Relaxed structures: InAs

The outermost plane of As on both faces of a (10-10) film of InAs was replaced by N, P or Sb. The film has 8 atoms in its cell. They relaxed, at the in-plane lattice that an earlier step gave it.

A (10-10) film of InAs, about 8 Å thick, relaxed in PBE (VASP):
8
Lattice="4.3666 0 0 0 7.1728 0 0 0 18.0306" pbc="T T F"
As 2.183 4.442 6.168
In 2.183 6.863 7.105
In 0 3.796 7.596
As 0 1.03 7.813
As 0 4.616 10.218
In 0 0.21 10.434
In 2.183 3.276 10.926
As 2.183 0.856 11.863

A (10-10) film of InAs, about 8 Å thick, with N for the outermost As, relaxed in PBE (VASP):
8
Lattice="4.3666 0 0 0 7.1728 0 0 0 18.6954" pbc="T T F"
As 0 0.984 7.652
In 0 3.871 8.134
N 2.183 4.51 8.316
In 2.183 6.767 8.312
N 2.183 0.924 10.379
In 2.183 3.181 10.384
In 0 0.284 10.562
As 0 4.57 11.043

A (10-10) film of InAs, about 8 Å thick, with P for the outermost As, relaxed in PBE (VASP):
8
Lattice="4.3666 0 0 0 7.1728 0 0 0 18.6954" pbc="T T F"
P 2.183 4.466 6.681
In 2.183 6.839 7.449
In 0 3.803 7.945
As 0 1.023 8.111
As 0 4.61 10.584
In 0 0.217 10.75
In 2.183 3.253 11.246
P 2.183 0.88 12.015

A (10-10) film of InAs, about 8 Å thick, with Sb for the outermost As, relaxed in PBE (VASP):
8
Lattice="4.3666 0 0 0 7.1728 0 0 0 18.6954" pbc="T T F"
Sb 2.183 4.414 6.198
In 2.183 6.919 7.406
In 0 3.764 7.887
As 0 1.034 8.218
As 0 4.62 10.477
In 0 0.178 10.808
In 2.183 3.333 11.29
Sb 2.183 0.828 12.497
